Lu4AlGa3C4 (Cm)

Lu4AlGa3C4 was derived from YAlC (Cmcm) by replacing Y by Lu, then replacing 75% of the Al by Ga in an ordered pattern.

How was it computed?
The DFT code relaxed the cell in r2SCAN, with the DFT code's soft PAW datasets, plane waves to 500 eV, Gaussian smearing of 0.1 eV. A copy was also relaxed with the hybrid HSE06 and PBEsol.

Computing times, on virtual CPUs of a shared AMD EPYC server
Method | k-points | One run
r2SCAN | 6×6×6 | 3 min on 1 CPU
PBEsol | 6×6×6 | 1.8 min on 1 CPU
r2SCAN+SOC | 6×6×6 | 2.6 min on 4 CPUs
HSE06 | 6×6×6 | 1.8 min on 8 CPUs
One run is the wall time to compute the 12-atom cell from scratch, at fixed geometry with those k-points, plus any analysis of its bands, orbitals and charges, which differs between methods.

The formation energy's elemental references include diamond-cubic C. HSE06 tends to make a metal's bands too wide and its moments too large, so a GGA is often nearer to measurement. The density of states is a broadened average over interpolated bands, and can be 20% or more from the value at the Fermi level itself.

Where are the atoms?
The crystal is monoclinic (Cm). Its primitive cell in POSCAR format:
Lu4AlGa3C4
1.0
1.6796 -5.5171 0
3.3583 -0.0002 4.8817
-3.3583 0.0002 4.8817
C Ga Al Lu
4 3 1 4
Direct
0.353 0.7865 0.9631
0.353 0.2869 0.4635
0.6524 0.21 0.04
0.6522 0.7138 0.5362
0.1266 0.5967 0.1601
0.1266 0.0899 0.6533
0.8764 0.4066 0.8434
0.8635 0.9086 0.3414
0.6492 0.4628 0.2875
0.6492 0.9625 0.7872
0.352 0.5359 0.7141
0.3459 0.0398 0.2102

What does the calculation predict?
Property | Method and value
Formation energy (eV/atom) | r2SCAN gives −0.545, HSE06 gives −0.458, PBEsol gives −0.435
Volume per atom (Å³) | r2SCAN gives 15.07, HSE06 gives 15.29, PBEsol gives 14.71
Bulk modulus (GPa) | r2SCAN gives 115, PBEsol gives 116
Density of states within 0.4 eV of E_F (states/eV per atom) | r2SCAN gives 0.11, HSE06 gives 0.09, PBEsol gives 0.13

It has no band gap in r2SCAN. It has none in HSE06 either.

What is known of its stability?
At 0 K, PBEsol finds no imaginary vibration at the zone centre.